Triclinic Ag3AuSb4Te4 from first principles

Ag3AuSb4Te4 was derived from AgSbTe (C2/m) by replacing 25% of the Ag by Au in an ordered pattern, then rearranging the Au and Ag atoms into a pattern of space group P-1.

The geometry is from PBEsol (our DFT code, 420 eV cutoff) under symmetry constraints. Single-point runs followed with the hybrid HSE06 (our DFT code). Values from the machine-learned potential PET-OMat-S follow a separate relaxation.

Computing times, on virtual CPUs of a shared AMD EPYC server
Method | k-points | One run
PBEsol (our DFT code) | 4×4×3 | 2.5 min on 2 CPUs
r2SCAN (VASP) | 4×4×3 | not given
mBEEF (VASP) | 4×4×3 | not given
HSE06 (our DFT code) | 4×4×3 | 3.6 min on 16 CPUs
HSE12s (our DFT code) | 4×4×3 | 2.4 min on 16 CPUs
PET-OMat-S | n/a | under 1 s on 1 CPU
One run is the wall time to compute the 24-atom cell from scratch, at fixed geometry with those k-points, plus any analysis of its bands, orbitals and charges, which differs between methods.

HSE06 tends to make a metal's bands too wide and its moments too large, so a GGA is often nearer to measurement. The density of states is a broadened average over interpolated bands, and can be 20% or more from the value at the Fermi level itself. The k-mesh alone can make changes of about 3% in the density of states, so its trend here is hardly resolved.

data_Ag3AuSb4Te4
_symmetry_space_group_name_H-M 'P-1'
_symmetry_Int_Tables_number 2
_cell_length_a 8.718
_cell_length_b 8.734
_cell_length_c 10.429
_cell_angle_alpha 78.9
_cell_angle_beta 65.87
_cell_angle_gamma 61.34
loop_
_atom_site_label
_atom_site_fract_x
_atom_site_fract_y
_atom_site_fract_z
Au1 0.1242 0.1639 0.0792
Ag1 0.6308 0.6552 0.0538
Ag2 0.1142 0.6688 0.0649
Ag3 0.6362 0.1451 0.0637
Sb1 0.1268 0.8371 0.4192
Sb2 0.6263 0.3369 0.419
Sb3 0.1265 0.3395 0.416
Sb4 0.3682 0.1617 0.5816
Te1 0.6197 0.0358 0.8036
Te2 0.1316 0.5238 0.8023
Te3 0.1226 0.0213 0.7975
Te4 0.376 0.4669 0.1883

At 0 K, PET-OMat-S finds no imaginary vibration at the zone centre.

Formation energy (eV/atom): PBEsol gives −0.005, PET-OMat-S gives −0.044
Volume per atom (Å³): PBEsol gives 26.50, PET-OMat-S gives 29.30
Bulk modulus (GPa): PET-OMat-S gives 27
Density of states within 0.4 eV of E_F (states/eV per atom): PBEsol gives 0.30, HSE06 gives 0.23

It has no band gap in PBEsol, and the states at the Fermi level are mainly Te p and Sb p. It has none in HSE06 or HSE12s either.